Relaxed structures: Cu2CdSnO4

In Cu2CdSnO4 at 5 GPa, every O atom was replaced by S or Se. Each began in the structure of Cu2CdSnO4, and the atoms and the lattice relaxed at 5 GPa within its symmetry.

Cu2CdSnS4 (P-3m1), at 5 GPa, relaxed in PBEsol:
{"group": "P-3m1", "cell": {"a": 3.695, "c": 14.058}, "sites": [["Cd", "1a", 0, 0, 0], ["Cu", "2d", "1/3", "2/3", 0.2483], ["S", "2d", "1/3", "2/3", 0.1014], ["S", "2d", "1/3", "2/3", 0.3956], ["Sn", "1b", 0, 0, 0.5]]}

Cu2CdSnSe4 (P-3m1), at 5 GPa, relaxed in PBEsol:
{"group": "P-3m1", "cell": {"a": 3.816, "c": 14.923}, "sites": [["Cd", "1a", 0, 0, 0], ["Cu", "2d", "1/3", "2/3", 0.2472], ["Se", "2d", "1/3", "2/3", 0.1009], ["Se", "2d", "1/3", "2/3", 0.3943], ["Sn", "1b", 0, 0, 0.5]]}
